Relaxed structures: Ca2PdZn4Si3

In Ca2PdZn4Si3, one Zn atom in 12 (site 1 of 3) was replaced by Al, Ag or In. All runs used one cell of 30 atoms, in which the atoms and the lattice relaxed.

Ca2PdZn4Si3 (P-4m2), relaxed in r2SCAN:
{"group": "P-4m2", "cell": {"a": 4.076, "c": 10.674}, "sites": [["Ca", "2g", 0, 0.5, 0.7496], ["Pd", "1a", 0, 0, 0], ["Si", "1b", 0.5, 0.5, 0], ["Si", "2g", 0, 0.5, 0.3631], ["Zn", "1c", 0.5, 0.5, 0.5], ["Zn", "1d", 0, 0, 0.5], ["Zn", "2g", 0, 0.5, 0.1391]]}

Ca2PdZn4Si3 (started in P-4m2), relaxed in r2SCAN+rVV10:
{"group": "C222", "cell": {"a": 5.737, "b": 5.738, "c": 10.652}, "sites": [["Ca", "4k", 0.25, 0.25, 0.7496], ["Pd", "2a", 0, 0, 0], ["Si", "2b", 0, 0.5, 0], ["Si", "4k", 0.25, 0.25, 0.363], ["Zn", "2c", 0, 0.5, 0.5], ["Zn", "2d", 0, 0, 0.5], ["Zn", "4k", 0.25, 0.25, 0.1394]]}

Ca2PdZn4Si3 (started in P-4m2), relaxed in HSE06:
{"group": "C222", "cell": {"a": 5.803, "b": 5.806, "c": 10.771}, "sites": [["Ca", "4k", 0.25, 0.25, 0.7495], ["Pd", "2a", 0, 0, 0], ["Si", "2b", 0, 0.5, 0], ["Si", "4k", 0.25, 0.25, 0.3622], ["Zn", "2c", 0, 0.5, 0.5], ["Zn", "2d", 0, 0, 0.5], ["Zn", "4k", 0.25, 0.25, 0.1383]]}

Ca2PdZn4Si3 (started in P-4m2), relaxed in HSEsol:
{"group": "C222", "cell": {"a": 5.728, "b": 5.73, "c": 10.69}, "sites": [["Ca", "4k", 0.25, 0.25, 0.7495], ["Pd", "2a", 0, 0, 0], ["Si", "2b", 0, 0.5, 0], ["Si", "4k", 0.25, 0.25, 0.3623], ["Zn", "2c", 0, 0.5, 0.5], ["Zn", "2d", 0, 0, 0.5], ["Zn", "4k", 0.25, 0.25, 0.1389]]}

Al substituting for Zn (site 1 of 3) in Ca2PdZn4Si3 (P-4m2), 1 in 12, relaxed in r2SCAN:
{"group": "C222", "cell": {"a": 5.768, "b": 17.309, "c": 10.709}, "sites": [["Al", "2c", 0, 0.5, 0.5], ["Ca", "4k", 0.25, 0.25, 0.75], ["Ca", "8l", 0.2488, 0.0839, 0.2464], ["Pd", "2a", 0, 0, 0], ["Pd", "4g", 0, 0.3318, 0], ["Si", "2b", 0, 0.5, 0], ["Si", "4g", 0, 0.1678, 0], ["Si", "4k", 0.25, 0.25, 0.3631], ["Si", "8l", 0.2495, 0.4168, 0.6383], ["Zn", "2d", 0, 0, 0.5], ["Zn", "4h", 0, 0.1664, 0.5], ["Zn", "4h", 0, 0.3329, 0.5], ["Zn", "4k", 0.25, 0.25, 0.1402], ["Zn", "8l", 0.2487, 0.4164, 0.863]]}

Al substituting for Zn (site 1 of 3) in Ca2PdZn4Si3 (P-4m2), 1 in 12, relaxed in PBEsol (doubtful: it relaxed to a cell whose proportions differ from the given one's by over 8%):
{"group": "C222", "cell": {"a": 5.711, "b": 17.102, "c": 10.707}, "sites": [["Al", "2c", 0, 0.5, 0.5], ["Ca", "4k", 0.25, 0.25, 0.7492], ["Ca", "8l", 0.2493, 0.0838, 0.2474], ["Pd", "2a", 0, 0, 0], ["Pd", "4g", 0, 0.3317, 0], ["Si", "2b", 0, 0.5, 0], ["Si", "4g", 0, 0.1679, 0], ["Si", "4k", 0.25, 0.25, 0.3629], ["Si", "8l", 0.2495, 0.0835, 0.639], ["Zn", "2d", 0, 0, 0.5], ["Zn", "4h", 0, 0.1665, 0.5], ["Zn", "4h", 0, 0.333, 0.5], ["Zn", "4k", 0.25, 0.25, 0.1417], ["Zn", "8l", 0.249, 0.4163, 0.8618]]}

Al substituting for Zn (site 1 of 3) in Ca2PdZn4Si3 (P-4m2), 1 in 12, relaxed in r2SCAN+rVV10:
{"group": "C222", "cell": {"a": 5.741, "b": 17.233, "c": 10.691}, "sites": [["Al", "2c", 0, 0.5, 0.5], ["Ca", "4k", 0.25, 0.25, 0.7501], ["Ca", "8l", 0.2489, 0.0839, 0.2466], ["Pd", "2a", 0, 0, 0], ["Pd", "4g", 0, 0.332, 0], ["Si", "2b", 0, 0.5, 0], ["Si", "4g", 0, 0.1676, 0], ["Si", "4k", 0.25, 0.25, 0.3628], ["Si", "8l", 0.2497, 0.4167, 0.6385], ["Zn", "2d", 0, 0, 0.5], ["Zn", "4h", 0, 0.1665, 0.5], ["Zn", "4h", 0, 0.3329, 0.5], ["Zn", "4k", 0.25, 0.25, 0.1404], ["Zn", "8l", 0.2489, 0.4164, 0.8625]]}

Al substituting for Zn (site 1 of 3) in Ca2PdZn4Si3 (P-4m2), 1 in 12, relaxed in HSE06:
{"group": "C222", "cell": {"a": 5.81, "b": 17.402, "c": 10.804}, "sites": [["Al", "2c", 0, 0.5, 0.5], ["Ca", "4k", 0.25, 0.25, 0.7501], ["Ca", "8l", 0.2484, 0.0839, 0.2469], ["Pd", "2a", 0, 0, 0], ["Pd", "4g", 0, 0.3321, 0], ["Si", "2b", 0, 0.5, 0], ["Si", "4g", 0, 0.1673, 0], ["Si", "4k", 0.25, 0.25, 0.3619], ["Si", "8l", 0.2478, 0.4172, 0.6383], ["Zn", "2d", 0, 0, 0.5], ["Zn", "4h", 0, 0.1663, 0.5], ["Zn", "4h", 0, 0.3325, 0.5], ["Zn", "4k", 0.25, 0.25, 0.1392], ["Zn", "8l", 0.2485, 0.4166, 0.8631]]}

Al substituting for Zn (site 1 of 3) in Ca2PdZn4Si3 (P-4m2), 1 in 12, relaxed in HSEsol:
{"group": "C222", "cell": {"a": 5.734, "b": 17.189, "c": 10.728}, "sites": [["Al", "2c", 0, 0.5, 0.5], ["Ca", "4k", 0.25, 0.25, 0.7498], ["Ca", "8l", 0.2488, 0.0839, 0.247], ["Pd", "2a", 0, 0, 0], ["Pd", "4g", 0, 0.3319, 0], ["Si", "2b", 0, 0.5, 0], ["Si", "4g", 0, 0.1676, 0], ["Si", "4k", 0.25, 0.25, 0.3621], ["Si", "8l", 0.2489, 0.4169, 0.6387], ["Zn", "2d", 0, 0, 0.5], ["Zn", "4h", 0, 0.1664, 0.5], ["Zn", "4h", 0, 0.3326, 0.5], ["Zn", "4k", 0.25, 0.25, 0.14], ["Zn", "8l", 0.2486, 0.4164, 0.8627]]}

Ag substituting for Zn (site 1 of 3) in Ca2PdZn4Si3 (P-4m2), 1 in 12, relaxed in r2SCAN:
{"group": "C222", "cell": {"a": 5.787, "b": 17.379, "c": 10.658}, "sites": [["Ag", "2c", 0, 0.5, 0.5], ["Ca", "4k", 0.25, 0.25, 0.7481], ["Ca", "8l", 0.2481, 0.4168, 0.2488], ["Pd", "2a", 0, 0, 0], ["Pd", "4g", 0, 0.3306, 0], ["Si", "2b", 0, 0.5, 0], ["Si", "4g", 0, 0.1702, 0], ["Si", "4k", 0.25, 0.25, 0.3655], ["Si", "8l", 0.2437, 0.0846, 0.6398], ["Zn", "2d", 0, 0, 0.5], ["Zn", "4h", 0, 0.1665, 0.5], ["Zn", "4h", 0, 0.3345, 0.5], ["Zn", "4k", 0.25, 0.25, 0.1423], ["Zn", "8l", 0.2494, 0.085, 0.8639]]}

Ag substituting for Zn (site 1 of 3) in Ca2PdZn4Si3 (P-4m2), 1 in 12, relaxed in PBEsol (doubtful: it relaxed to a cell whose proportions differ from the given one's by over 8%):
{"group": "C222", "cell": {"a": 5.721, "b": 17.169, "c": 10.66}, "sites": [["Ag", "2c", 0, 0.5, 0.5], ["Ca", "4k", 0.25, 0.25, 0.7479], ["Ca", "8l", 0.2484, 0.4168, 0.2493], ["Pd", "2a", 0, 0, 0], ["Pd", "4g", 0, 0.3309, 0], ["Si", "2b", 0, 0.5, 0], ["Si", "4g", 0, 0.1696, 0], ["Si", "4k", 0.25, 0.25, 0.365], ["Si", "8l", 0.2444, 0.0845, 0.6396], ["Zn", "2d", 0, 0, 0.5], ["Zn", "4h", 0, 0.1666, 0.5], ["Zn", "4h", 0, 0.3343, 0.5], ["Zn", "4k", 0.25, 0.25, 0.1431], ["Zn", "8l", 0.2495, 0.0847, 0.8621]]}

Ag substituting for Zn (site 1 of 3) in Ca2PdZn4Si3 (P-4m2), 1 in 12, relaxed in r2SCAN+rVV10:
{"group": "C222", "cell": {"a": 5.761, "b": 17.295, "c": 10.637}, "sites": [["Ag", "2c", 0, 0.5, 0.5], ["Ca", "4k", 0.25, 0.25, 0.7484], ["Ca", "8l", 0.2481, 0.4168, 0.2488], ["Pd", "2a", 0, 0, 0], ["Pd", "4g", 0, 0.3308, 0], ["Si", "2b", 0, 0.5, 0], ["Si", "4g", 0, 0.17, 0], ["Si", "4k", 0.25, 0.25, 0.3653], ["Si", "8l", 0.2437, 0.0846, 0.6398], ["Zn", "2d", 0, 0, 0.5], ["Zn", "4h", 0, 0.1666, 0.5], ["Zn", "4h", 0, 0.3345, 0.5], ["Zn", "4k", 0.25, 0.25, 0.1424], ["Zn", "8l", 0.2494, 0.0849, 0.8634]]}

Ag substituting for Zn (site 1 of 3) in Ca2PdZn4Si3 (P-4m2), 1 in 12, relaxed in HSE06:
{"group": "C222", "cell": {"a": 5.828, "b": 17.519, "c": 10.743}, "sites": [["Ag", "2c", 0, 0.5, 0.5], ["Ca", "4k", 0.25, 0.25, 0.7464], ["Ca", "8l", 0.2478, 0.4171, 0.249], ["Pd", "2a", 0, 0, 0], ["Pd", "4g", 0, 0.3288, 0], ["Si", "2b", 0, 0.5, 0], ["Si", "4g", 0, 0.1722, 0], ["Si", "4k", 0.25, 0.25, 0.3659], ["Si", "8l", 0.2439, 0.0843, 0.6412], ["Zn", "2d", 0, 0, 0.5], ["Zn", "4h", 0, 0.1659, 0.5], ["Zn", "4h", 0, 0.3351, 0.5], ["Zn", "4k", 0.25, 0.25, 0.144], ["Zn", "8l", 0.2499, 0.0858, 0.8657]]}

Ag substituting for Zn (site 1 of 3) in Ca2PdZn4Si3 (P-4m2), 1 in 12, relaxed in HSEsol:
{"group": "C222", "cell": {"a": 5.752, "b": 17.285, "c": 10.664}, "sites": [["Ag", "2c", 0, 0.5, 0.5], ["Ca", "4k", 0.25, 0.25, 0.747], ["Ca", "8l", 0.248, 0.4169, 0.249], ["Pd", "2a", 0, 0, 0], ["Pd", "4g", 0, 0.3298, 0], ["Si", "2b", 0, 0.5, 0], ["Si", "4g", 0, 0.1712, 0], ["Si", "4k", 0.25, 0.25, 0.3655], ["Si", "8l", 0.2443, 0.0842, 0.6407], ["Zn", "2d", 0, 0, 0.5], ["Zn", "4h", 0, 0.166, 0.5], ["Zn", "4h", 0, 0.3348, 0.5], ["Zn", "4k", 0.25, 0.25, 0.1433], ["Zn", "8l", 0.2499, 0.0854, 0.8645]]}

In substituting for Zn (site 1 of 3) in Ca2PdZn4Si3 (P-4m2), 1 in 12, relaxed in r2SCAN:
{"group": "C222", "cell": {"a": 5.808, "b": 17.511, "c": 10.71}, "sites": [["Ca", "4k", 0.25, 0.25, 0.7517], ["Ca", "8l", 0.2488, 0.4164, 0.2419], ["In", "2c", 0, 0.5, 0.5], ["Pd", "2a", 0, 0, 0], ["Pd", "4g", 0, 0.3287, 0], ["Si", "2b", 0, 0.5, 0], ["Si", "4g", 0, 0.1706, 0], ["Si", "4k", 0.25, 0.25, 0.3633], ["Si", "8l", 0.239, 0.087, 0.6431], ["Zn", "2d", 0, 0, 0.5], ["Zn", "4h", 0, 0.1676, 0.5], ["Zn", "4h", 0, 0.3304, 0.5], ["Zn", "4k", 0.25, 0.25, 0.1419], ["Zn", "8l", 0.2485, 0.4149, 0.8676]]}

In substituting for Zn (site 1 of 3) in Ca2PdZn4Si3 (P-4m2), 1 in 12, relaxed in PBEsol (doubtful: it relaxed to a cell whose proportions differ from the given one's by over 8%):
{"group": "C222", "cell": {"a": 5.743, "b": 17.285, "c": 10.717}, "sites": [["Ca", "4k", 0.25, 0.25, 0.7511], ["Ca", "8l", 0.2483, 0.4166, 0.2435], ["In", "2c", 0, 0.5, 0.5], ["Pd", "2a", 0, 0, 0], ["Pd", "4g", 0, 0.3292, 0], ["Si", "2b", 0, 0.5, 0], ["Si", "4g", 0, 0.1701, 0], ["Si", "4k", 0.25, 0.25, 0.3628], ["Si", "8l", 0.2382, 0.0873, 0.6434], ["Zn", "2d", 0, 0, 0.5], ["Zn", "4h", 0, 0.1677, 0.5], ["Zn", "4h", 0, 0.3305, 0.5], ["Zn", "4k", 0.25, 0.25, 0.1428], ["Zn", "8l", 0.249, 0.4151, 0.8657]]}

In substituting for Zn (site 1 of 3) in Ca2PdZn4Si3 (P-4m2), 1 in 12, relaxed in r2SCAN+rVV10:
{"group": "C222", "cell": {"a": 5.78, "b": 17.413, "c": 10.695}, "sites": [["Ca", "4k", 0.25, 0.25, 0.7519], ["Ca", "8l", 0.2488, 0.4164, 0.2425], ["In", "2c", 0, 0.5, 0.5], ["Pd", "2a", 0, 0, 0], ["Pd", "4g", 0, 0.3292, 0], ["Si", "2b", 0, 0.5, 0], ["Si", "4g", 0, 0.1701, 0], ["Si", "4k", 0.25, 0.25, 0.3629], ["Si", "8l", 0.239, 0.0871, 0.6432], ["Zn", "2d", 0, 0, 0.5], ["Zn", "4h", 0, 0.1677, 0.5], ["Zn", "4h", 0, 0.3303, 0.5], ["Zn", "4k", 0.25, 0.25, 0.1417], ["Zn", "8l", 0.2487, 0.4151, 0.8668]]}

In substituting for Zn (site 1 of 3) in Ca2PdZn4Si3 (P-4m2), 1 in 12, relaxed in HSE06:
{"group": "C222", "cell": {"a": 5.847, "b": 17.651, "c": 10.796}, "sites": [["Ca", "4k", 0.25, 0.25, 0.7504], ["Ca", "8l", 0.2488, 0.4166, 0.2409], ["In", "2c", 0, 0.5, 0.5], ["Pd", "2a", 0, 0, 0], ["Pd", "4g", 0, 0.3265, 0], ["Si", "2b", 0, 0.5, 0], ["Si", "4g", 0, 0.1726, 0], ["Si", "4k", 0.25, 0.25, 0.3638], ["Si", "8l", 0.2403, 0.0863, 0.6441], ["Zn", "2d", 0, 0, 0.5], ["Zn", "4h", 0, 0.1667, 0.5], ["Zn", "4h", 0, 0.3307, 0.5], ["Zn", "4k", 0.25, 0.25, 0.1436], ["Zn", "8l", 0.2472, 0.4139, 0.8698]]}

In substituting for Zn (site 1 of 3) in Ca2PdZn4Si3 (P-4m2), 1 in 12, relaxed in HSEsol:
{"group": "C222", "cell": {"a": 5.772, "b": 17.389, "c": 10.722}, "sites": [["Ca", "4k", 0.25, 0.25, 0.7508], ["Ca", "8l", 0.2487, 0.4166, 0.242], ["In", "2c", 0, 0.5, 0.5], ["Pd", "2a", 0, 0, 0], ["Pd", "4g", 0, 0.3277, 0], ["Si", "2b", 0, 0.5, 0], ["Si", "4g", 0, 0.1714, 0], ["Si", "4k", 0.25, 0.25, 0.3632], ["Si", "8l", 0.2399, 0.0866, 0.6438], ["Zn", "2d", 0, 0, 0.5], ["Zn", "4h", 0, 0.1671, 0.5], ["Zn", "4h", 0, 0.3306, 0.5], ["Zn", "4k", 0.25, 0.25, 0.143], ["Zn", "8l", 0.2479, 0.4145, 0.8681]]}
